Tetragonal W2RuCu from first principles

W2RuCu was derived from W2RuNi (P4/mmm) by replacing Ni by Cu.

How was it computed?
We optimised the atoms and lattice with plane-wave r2SCAN in VASP, keeping the symmetry. We then ran all-electron WC (FLEUR) on the result. For comparison we relaxed it with PBEsol (VASP) and the machine-learned potential PET-OMat-S.

Computing times, on virtual CPUs of a shared Intel Xeon server
Method | k-points | One run
r2SCAN (VASP) | 9×9×9 | not given
PBEsol (VASP) | 9×9×9 | not given
WC (FLEUR) | 9×9×9 | 3.1 min on 1 CPU
r2SCAN-L (VASP) | 9×9×9 | not given
SCAN (VASP) | 9×9×9 | not given
PET-OMat-S | n/a | under 1 s on 1 CPU
One run is the wall time to compute the 4-atom cell from scratch, at fixed geometry with those k-points, plus any analysis of its bands, orbitals and charges, which differs between methods.

The Fermi velocity is from interpolated bands, which at times puts it 10 to 20% too low. The density of states is a broadened average over interpolated bands, and can be 20% or more from the value at the Fermi level itself.

Where are the atoms?
The crystal is tetragonal (P4/mmm). Its primitive cell in POSCAR format:
W2RuCu
1.0
3.8239 0 0
0 3.8239 0
0 0 3.8967
Cu Ru W
1 1 2
Direct
0 0 0
0.5 0.5 0
0 0.5 0.5
0.5 0 0.5

What does the calculation predict?
Property | r2SCAN | PBEsol | PET-OMat-S | WC
Formation energy (eV/atom) | 0.211 | 0.192 | 0.204 | n/a
Volume per atom (Å³) | 14.24 | 14.03 | 14.46 | n/a
Bulk modulus (GPa) | 286 | 292 | 241 | n/a
Density of states at E_F (states/eV per atom) | 0.54 | 0.60 | n/a | 0.61
Shear modulus (GPa) | 110 | 113 | 100 | n/a
Highest phonon at Γ (cm⁻¹) | n/a | 227 | 213 | n/a
Mean Fermi velocity (10⁵ m/s) | 5.1 | 4.8 | n/a | 4.7

It has no band gap in r2SCAN, and the states at the Fermi level are mainly W d and Ru d.

What is known of its stability?
At 0 K, PBEsol finds no imaginary vibration at the zone centre. In r2SCAN it is unstable against its elements.